Relaxed structures: CsBe4As3

In CsBe4As3, every As atom was replaced by Sb or Bi. Each began in the structure of CsBe4As3, and the atoms and the lattice relaxed within its symmetry.

CsBe4As3 (P4/mmm), relaxed in r2SCAN+D4 (VASP):
{"group": "P4/mmm", "cell": {"a": 3.796, "c": 10.362}, "sites": [["As", "1b", 0, 0, 0.5], ["As", "2h", 0.5, 0.5, 0.2419], ["Be", "4i", 0, 0.5, 0.359], ["Cs", "1a", 0, 0, 0]]}

CsBe4Sb3 (P4/mmm), unstable to distortion according to a learned potential, relaxed in LDA (GPAW):
{"group": "P4/mmm", "cell": {"a": 4.008, "c": 10.827}, "sites": [["Be", "4i", 0, 0.5, 0.3558], ["Cs", "1a", 0, 0, 0], ["Sb", "1b", 0, 0, 0.5], ["Sb", "2h", 0.5, 0.5, 0.2282]]}

CsBe4Sb3 (P4/mmm), unstable to distortion according to a learned potential, relaxed in r2SCAN+D4 (VASP):
{"group": "P4/mmm", "cell": {"a": 4.083, "c": 11.147}, "sites": [["Be", "4i", 0, 0.5, 0.3577], ["Cs", "1a", 0, 0, 0], ["Sb", "1b", 0, 0, 0.5], ["Sb", "2h", 0.5, 0.5, 0.2331]]}

CsBe4Bi3 (P4/mmm), unstable to distortion according to a learned potential, relaxed in PBEsol (VASP):
{"group": "P4/mmm", "cell": {"a": 4.139, "c": 11.299}, "sites": [["Be", "4i", 0, 0.5, 0.3526], ["Bi", "1b", 0, 0, 0.5], ["Bi", "2h", 0.5, 0.5, 0.2232], ["Cs", "1a", 0, 0, 0]]}

CsBe4Bi3 (P4/mmm), unstable to distortion according to a learned potential, relaxed in LDA (GPAW):
{"group": "P4/mmm", "cell": {"a": 4.099, "c": 11.097}, "sites": [["Be", "4i", 0, 0.5, 0.3517], ["Bi", "1b", 0, 0, 0.5], ["Bi", "2h", 0.5, 0.5, 0.2214], ["Cs", "1a", 0, 0, 0]]}

CsBe4Bi3 (P4/mmm), unstable to distortion according to a learned potential, relaxed in r2SCAN+D4 (VASP):
{"group": "P4/mmm", "cell": {"a": 4.198, "c": 11.365}, "sites": [["Be", "4i", 0, 0.5, 0.3546], ["Bi", "1b", 0, 0, 0.5], ["Bi", "2h", 0.5, 0.5, 0.2261], ["Cs", "1a", 0, 0, 0]]}

CsBe4Sb3 (P4/mmm), held on the lattice of CsBe4As3, relaxed in r2SCAN (VASP):
{"group": "P4/mmm", "cell": {"a": 3.812, "c": 10.408}, "sites": [["Be", "4i", 0, 0.5, 0.3505], ["Cs", "1a", 0, 0, 0], ["Sb", "1b", 0, 0, 0.5], ["Sb", "2h", 0.5, 0.5, 0.2144]]}

CsBe4Sb3 (P4/mmm), held on the lattice of CsBe4As3, relaxed in PBEsol (VASP):
{"group": "P4/mmm", "cell": {"a": 3.781, "c": 10.249}, "sites": [["Be", "4i", 0, 0.5, 0.3477], ["Cs", "1a", 0, 0, 0], ["Sb", "1b", 0, 0, 0.5], ["Sb", "2h", 0.5, 0.5, 0.2086]]}

CsBe4Sb3 (P4/mmm), held on the lattice of CsBe4As3, relaxed in LDA (GPAW):
{"group": "P4/mmm", "cell": {"a": 3.744, "c": 10.115}, "sites": [["Be", "4i", 0, 0.5, 0.3481], ["Cs", "1a", 0, 0, 0], ["Sb", "1b", 0, 0, 0.5], ["Sb", "2h", 0.5, 0.5, 0.2093]]}

CsBe4Sb3 (P4/mmm), held on the lattice of CsBe4As3, relaxed in r2SCAN+D4 (VASP):
{"group": "P4/mmm", "cell": {"a": 3.798, "c": 10.357}, "sites": [["Be", "4i", 0, 0.5, 0.3502], ["Cs", "1a", 0, 0, 0], ["Sb", "1b", 0, 0, 0.5], ["Sb", "2h", 0.5, 0.5, 0.2135]]}
